Relaxed structures: Zr4ZnGa

In Zr4ZnGa, one Ga atom in 4 was replaced by Al or Sn. All runs used one cell of 24 atoms, in which the atoms and the lattice relaxed.

Zr4ZnGa (I422), relaxed in r2SCAN:
{"group": "I422", "cell": {"a": 6.927, "c": 5.034}, "sites": [["Ga", "2b", 0, 0, 0.5], ["Zn", "2a", 0, 0, 0], ["Zr", "8j", 0.1525, 0.3475, 0.75]]}

Zr4ZnGa (I422), relaxed in PBEsol:
{"group": "I422", "cell": {"a": 6.852, "c": 4.973}, "sites": [["Ga", "2b", 0, 0, 0.5], ["Zn", "2a", 0, 0, 0], ["Zr", "8j", 0.1529, 0.3471, 0.75]]}

Zr4ZnGa (I422), relaxed in r2SCAN+SOC:
{"group": "I422", "cell": {"a": 6.926, "c": 5.035}, "sites": [["Ga", "2b", 0, 0, 0.5], ["Zn", "2a", 0, 0, 0], ["Zr", "8j", 0.1525, 0.3475, 0.75]]}

Zr4ZnGa (I422), relaxed in HSE06:
{"group": "I422", "cell": {"a": 6.959, "c": 5.011}, "sites": [["Ga", "2b", 0, 0, 0.5], ["Zn", "2a", 0, 0, 0], ["Zr", "8j", 0.1514, 0.3486, 0.75]]}

Al substituting for Ga in Zr4ZnGa (I422), 1 in 4, relaxed in r2SCAN:
{"group": "I422", "cell": {"a": 9.831, "c": 10.03}, "sites": [["Al", "2b", 0, 0, 0.5], ["Ga", "2a", 0, 0, 0], ["Ga", "4d", 0, 0.5, 0.25], ["Zn", "4c", 0, 0.5, 0], ["Zn", "4e", 0, 0, 0.2501], ["Zr", "16k", 0.0966, 0.2491, 0.874], ["Zr", "16k", 0.0987, 0.2519, 0.3758]]}

Al substituting for Ga in Zr4ZnGa (I422), 1 in 4, relaxed in PBEsol:
{"group": "I422", "cell": {"a": 9.722, "c": 9.921}, "sites": [["Al", "2b", 0, 0, 0.5], ["Ga", "2a", 0, 0, 0], ["Ga", "4d", 0, 0.5, 0.25], ["Zn", "4c", 0, 0.5, 0], ["Zn", "4e", 0, 0, 0.2499], ["Zr", "16k", 0.0962, 0.2492, 0.8741], ["Zr", "16k", 0.0983, 0.2519, 0.3756]]}

Al substituting for Ga in Zr4ZnGa (I422), 1 in 4, relaxed in r2SCAN+SOC:
{"group": "I422", "cell": {"a": 9.83, "c": 10.031}, "sites": [["Al", "2b", 0, 0, 0.5], ["Ga", "2a", 0, 0, 0], ["Ga", "4d", 0, 0.5, 0.25], ["Zn", "4c", 0, 0.5, 0], ["Zn", "4e", 0, 0, 0.2501], ["Zr", "16k", 0.0966, 0.2491, 0.8741], ["Zr", "16k", 0.0988, 0.2519, 0.3759]]}

Al substituting for Ga in Zr4ZnGa (I422), 1 in 4, relaxed in HSE06:
{"group": "I422", "cell": {"a": 9.872, "c": 9.992}, "sites": [["Al", "2b", 0, 0, 0.5], ["Ga", "2a", 0, 0, 0], ["Ga", "4d", 0, 0.5, 0.25], ["Zn", "4c", 0, 0.5, 0], ["Zn", "4e", 0, 0, 0.2499], ["Zr", "16k", 0.0973, 0.2485, 0.8733], ["Zr", "16k", 0.1002, 0.2523, 0.3765]]}

Sn substituting for Ga in Zr4ZnGa (I422), 1 in 4, relaxed in r2SCAN:
{"group": "I422", "cell": {"a": 9.602, "c": 10.705}, "sites": [["Ga", "2a", 0, 0, 0], ["Ga", "4d", 0, 0.5, 0.25], ["Sn", "2b", 0, 0, 0.5], ["Zn", "4c", 0, 0.5, 0], ["Zn", "4e", 0, 0, 0.2457], ["Zr", "16k", 0.097, 0.2501, 0.8746], ["Zr", "16k", 0.099, 0.2542, 0.3708]]}

Sn substituting for Ga in Zr4ZnGa (I422), 1 in 4, relaxed in PBEsol:
{"group": "I422", "cell": {"a": 9.549, "c": 10.458}, "sites": [["Ga", "2a", 0, 0, 0], ["Ga", "4d", 0, 0.5, 0.25], ["Sn", "2b", 0, 0, 0.5], ["Zn", "4c", 0, 0.5, 0], ["Zn", "4e", 0, 0, 0.2446], ["Zr", "16k", 0.0975, 0.2505, 0.875], ["Zr", "16k", 0.0991, 0.254, 0.371]]}

Sn substituting for Ga in Zr4ZnGa (I422), 1 in 4, relaxed in r2SCAN+SOC:
{"group": "I422", "cell": {"a": 9.594, "c": 10.724}, "sites": [["Ga", "2a", 0, 0, 0], ["Ga", "4d", 0, 0.5, 0.25], ["Sn", "2b", 0, 0, 0.5], ["Zn", "4c", 0, 0.5, 0], ["Zn", "4e", 0, 0, 0.2458], ["Zr", "16k", 0.097, 0.2501, 0.8746], ["Zr", "16k", 0.0988, 0.2542, 0.3708]]}

Sn substituting for Ga in Zr4ZnGa (I422), 1 in 4, relaxed in HSE06:
{"group": "I422", "cell": {"a": 9.795, "c": 10.326}, "sites": [["Ga", "2a", 0, 0, 0], ["Ga", "4d", 0, 0.5, 0.25], ["Sn", "2b", 0, 0, 0.5], ["Zn", "4c", 0, 0.5, 0], ["Zn", "4e", 0, 0, 0.2439], ["Zr", "16k", 0.0986, 0.2517, 0.3699], ["Zr", "16k", 0.1002, 0.252, 0.8767]]}
